V4Cr2Mn3 (P-3m1)

The starting structure is a calculated one from the Alexandria database (agm005640421).

We optimised the atoms and lattice with plane-wave r2SCAN in our DFT code, keeping the symmetry. We then ran the hybrid HSE06 (our DFT code) on the result. For comparison we relaxed it with PBEsol (our DFT code) and the machine-learned potential PET-OMat-S.

Computing times, on virtual CPUs of a shared AMD EPYC server
Method | k-points | One run
r2SCAN (our DFT code) | 9×9×4 | 38 s on 1 CPU
r2SCAN (GPAW) | 9×9×4 | not given
PBEsol (our DFT code) | 9×9×4 | 21 s on 1 CPU
r2SCAN (our DFT code, second run) | 9×9×4 | 53 s on 1 CPU
HSE06 (our DFT code) | 9×9×4 | 40 s on 6 CPUs
HSEsol (our DFT code) | 9×9×4 | 46 s on 6 CPUs
PET-OMat-S | n/a | under 1 s on 1 CPU
One run is the wall time to compute the 9-atom cell from scratch, at fixed geometry with those k-points, plus any analysis of its bands, orbitals and charges, which differs between methods.

The properties listed below are for a state with no moment on Cr or Mn. The formation energy's elemental references include antiferromagnetic fcc Mn. HSE06 tends to make a metal's bands too wide and its moments too large, so a GGA is often nearer to measurement. The density of states is a broadened average over interpolated bands, and can be 20% or more from the value at the Fermi level itself.

The crystal is trigonal (P-3m1). Its primitive cell in extended XYZ format, in Å:
9
Lattice="2.0162 -3.4922 0 2.0162 3.4922 0 0 0 7.4898" pbc="T T T"
V 0 0 2.474
V 0 0 5.016
V 2.016 -1.164 0.839
V 2.016 1.164 6.651
Cr 2.016 -1.164 5.773
Cr 2.016 1.164 1.717
Mn 0 0 0
Mn 2.016 -1.164 3.376
Mn 2.016 1.164 4.114

Property | r2SCAN | HSE06 | PBEsol | PET-OMat-S
Formation energy (eV/atom) | −0.007 | n/a | −0.193 | −0.175
Volume per atom (Å³) | 11.72 | n/a | 11.51 | 11.93
Bulk modulus (GPa) | n/a | n/a | 258 | 212
Density of states at E_F (states/eV per atom) | 0.51 | 0.39 | 0.62 | n/a
Shear modulus (GPa) | n/a | n/a | 117 | 99
Debye temperature from elasticity (K) | n/a | n/a | 580 | 535
Highest phonon at Γ (cm⁻¹) | n/a | n/a | 321 | 314

It has no band gap in r2SCAN, and the states at the Fermi level are mainly V d and Mn d. It has none in HSE06 or HSEsol either.

At 0 K, PBEsol finds no imaginary vibration at the zone centre.